Computed properties of AgTiSTe (P3m1)

AgTiSTe was modelled from LiTiSTe (P3m1; itself made from LiTiTe2 by substitution) by replacing Li by Ag.

Structure relaxed by PBE in the program VASP. Also run on that structure: rSCAN (VASP) and LDA (Quantum ESPRESSO). Relaxed separately: the machine-learned potential PET-OMat-S.

Computing times, on virtual CPUs of a shared server
Method | k-points | One run
PBE (VASP) | 13×13×6 | not given
LDA (Quantum ESPRESSO) | 13×13×6 | 4.2 min on 4 CPUs
rSCAN (VASP) | 13×13×6 | not given
PET-OMat-S | n/a | 1.3 s on 1 CPU
One run is the wall time to compute the 4-atom cell from scratch, at fixed geometry with those k-points, plus any analysis of its bands, orbitals and charges, which differs between methods.

A machine-learned potential finds that this structure, once disturbed, distorts and gains at least 32 meV per atom. The density of states is a broadened average over interpolated bands, and can be 20% or more from the value at the Fermi level itself. The formation energy's elemental references include the S8 molecule. The Fermi velocity is from interpolated bands, which at times puts it 10 to 20% too low. Bulk AgTiSTe was computed with parallel spins. At its relaxed geometry under PBE, one antiparallel start ends about 15 meV per magnetic atom higher, and no other order was tried.

Property | Method and value
Formation energy (eV/atom) | PBE gives −0.586, PET-OMat-S gives −0.601
Spin moment per atom (μB) | PBE gives 0.19, rSCAN gives 0.25, LDA gives 0.00
Volume per atom (Å³) | PBE gives 21.11, PET-OMat-S gives 20.94
Bulk modulus (GPa) | PET-OMat-S gives 64
Density of states at E_F (states/eV per atom) | PBE gives 0.57, rSCAN gives 0.27, LDA gives 0.82
Mean Fermi velocity (10⁵ m/s) | PBE gives 2.1, rSCAN gives 1.7, LDA gives 2.3

It has no band gap in PBE, and the states at the Fermi level are mainly Ti d.

At 0 K, PET-OMat-S finds it unstable, with imaginary vibration in a supercell of 32 atoms (down to 49i cm⁻¹).

The crystal is trigonal (P3m1). Its primitive cell in extended XYZ format, in Å:
4
Lattice="0 -3.249 1.8758 0 3.249 1.8758 -6.9271 0 0" pbc="T T T"
Ag -3.645 0 0
S -5.436 -1.083 1.876
Ti -6.669 0 0
Te -1.568 1.083 1.876